Relaxed structures: Sc2Ni4GaGe3

In Sc2Ni4GaGe3, one Ge atom in 12 (4-fold site) was replaced by Zn or In. All runs used one cell of 40 atoms, in which the atoms and the lattice relaxed.

Sc2Ni4GaGe3 (P-4m2), relaxed in r2SCAN+SOC:
{"group": "P-4m2", "cell": {"a": 3.864, "c": 9.863}, "sites": [["Ga", "1c", 0.5, 0.5, 0.5], ["Ge", "1d", 0, 0, 0.5], ["Ge", "2g", 0, 0.5, 0.8652], ["Ni", "1a", 0, 0, 0], ["Ni", "1b", 0.5, 0.5, 0], ["Ni", "2g", 0, 0.5, 0.6372], ["Sc", "2g", 0, 0.5, 0.2495]]}

Zn substituting for Ge (4-fold site) in Sc2Ni4GaGe3 (P-4m2), 1 in 12, relaxed in r2SCAN:
{"group": "I-4m2", "cell": {"a": 7.71, "c": 19.81}, "sites": [["Ga", "8g", 0.2453, 0.2453, 0], ["Ge", "2b", 0, 0, 0.5], ["Ge", "4f", 0, 0.5, 0.5008], ["Ge", "8i", 0, 0.2488, 0.1836], ["Ge", "8i", 0, 0.2507, 0.6818], ["Ni", "2c", 0, 0.5, 0.25], ["Ni", "2d", 0, 0.5, 0.75], ["Ni", "4e", 0, 0, 0.2512], ["Ni", "8h", 0.249, 0.251, 0.75], ["Ni", "8i", 0, 0.2494, 0.5681], ["Ni", "8i", 0, 0.256, 0.0707], ["Sc", "8i", 0, 0.2486, 0.3755], ["Sc", "8i", 0, 0.2487, 0.8752], ["Zn", "2a", 0, 0, 0]]}

Zn substituting for Ge (4-fold site) in Sc2Ni4GaGe3 (P-4m2), 1 in 12, relaxed in PBEsol:
{"group": "I-4m2", "cell": {"a": 7.651, "c": 19.846}, "sites": [["Ga", "8g", 0.2454, 0.2454, 0], ["Ge", "2b", 0, 0, 0.5], ["Ge", "4f", 0, 0.5, 0.5008], ["Ge", "8i", 0, 0.2487, 0.1834], ["Ge", "8i", 0, 0.2508, 0.6817], ["Ni", "2c", 0, 0.5, 0.25], ["Ni", "2d", 0, 0.5, 0.75], ["Ni", "4e", 0, 0, 0.2512], ["Ni", "8h", 0.249, 0.251, 0.75], ["Ni", "8i", 0, 0.2495, 0.5686], ["Ni", "8i", 0, 0.256, 0.0711], ["Sc", "8i", 0, 0.2486, 0.375], ["Sc", "8i", 0, 0.2488, 0.8748], ["Zn", "2a", 0, 0, 0]]}

Zn substituting for Ge (4-fold site) in Sc2Ni4GaGe3 (P-4m2), 1 in 12, relaxed in r2SCAN+SOC:
{"group": "I-4m2", "cell": {"a": 7.708, "c": 19.819}, "sites": [["Ga", "8g", 0.2453, 0.2453, 0], ["Ge", "2b", 0, 0, 0.5], ["Ge", "4f", 0, 0.5, 0.5007], ["Ge", "8i", 0, 0.2488, 0.1835], ["Ge", "8i", 0, 0.2507, 0.6818], ["Ni", "2c", 0, 0.5, 0.25], ["Ni", "2d", 0, 0.5, 0.75], ["Ni", "4e", 0, 0, 0.2512], ["Ni", "8h", 0.249, 0.251, 0.75], ["Ni", "8i", 0, 0.2495, 0.5681], ["Ni", "8i", 0, 0.2557, 0.0707], ["Sc", "8i", 0, 0.2486, 0.3756], ["Sc", "8i", 0, 0.2487, 0.8753], ["Zn", "2a", 0, 0, 0]]}

In substituting for Ge (4-fold site) in Sc2Ni4GaGe3 (P-4m2), 1 in 12, relaxed in r2SCAN:
{"group": "I-4m2", "cell": {"a": 7.749, "c": 19.881}, "sites": [["Ga", "8g", 0.2485, 0.2485, 0.5], ["Ge", "2b", 0, 0, 0.5], ["Ge", "4f", 0, 0.5, 0.5056], ["Ge", "8i", 0, 0.2493, 0.6837], ["Ge", "8i", 0, 0.2493, 0.1832], ["In", "2a", 0, 0, 0], ["Ni", "2c", 0, 0.5, 0.25], ["Ni", "2d", 0, 0.5, 0.75], ["Ni", "4e", 0, 0, 0.2492], ["Ni", "8h", 0.2491, 0.2509, 0.25], ["Ni", "8i", 0, 0.2468, 0.5704], ["Ni", "8i", 0, 0.2707, 0.0707], ["Sc", "8i", 0, 0.2473, 0.3737], ["Sc", "8i", 0, 0.2529, 0.8717]]}

In substituting for Ge (4-fold site) in Sc2Ni4GaGe3 (P-4m2), 1 in 12, relaxed in PBEsol:
{"group": "I-4m2", "cell": {"a": 7.679, "c": 19.962}, "sites": [["Ga", "8g", 0.2478, 0.2478, 0.5], ["Ge", "2b", 0, 0, 0.5], ["Ge", "4f", 0, 0.5, 0.5068], ["Ge", "8i", 0, 0.2493, 0.6839], ["Ge", "8i", 0, 0.2495, 0.1826], ["In", "2a", 0, 0, 0], ["Ni", "2c", 0, 0.5, 0.25], ["Ni", "2d", 0, 0.5, 0.75], ["Ni", "4e", 0, 0, 0.2487], ["Ni", "8h", 0.2486, 0.2514, 0.25], ["Ni", "8i", 0, 0.2458, 0.5714], ["Ni", "8i", 0, 0.2729, 0.0709], ["Sc", "8i", 0, 0.2467, 0.3728], ["Sc", "8i", 0, 0.2524, 0.8714]]}

In substituting for Ge (4-fold site) in Sc2Ni4GaGe3 (P-4m2), 1 in 12, relaxed in r2SCAN+SOC:
{"group": "I-4m2", "cell": {"a": 7.746, "c": 19.895}, "sites": [["Ga", "8g", 0.2484, 0.2484, 0.5], ["Ge", "2b", 0, 0, 0.5], ["Ge", "4f", 0, 0.5, 0.5055], ["Ge", "8i", 0, 0.2493, 0.6837], ["Ge", "8i", 0, 0.2493, 0.1831], ["In", "2a", 0, 0, 0], ["Ni", "2c", 0, 0.5, 0.25], ["Ni", "2d", 0, 0.5, 0.75], ["Ni", "4e", 0, 0, 0.2492], ["Ni", "8h", 0.2491, 0.2509, 0.25], ["Ni", "8i", 0, 0.2468, 0.5704], ["Ni", "8i", 0, 0.2706, 0.0708], ["Sc", "8i", 0, 0.2473, 0.3737], ["Sc", "8i", 0, 0.2529, 0.8717]]}
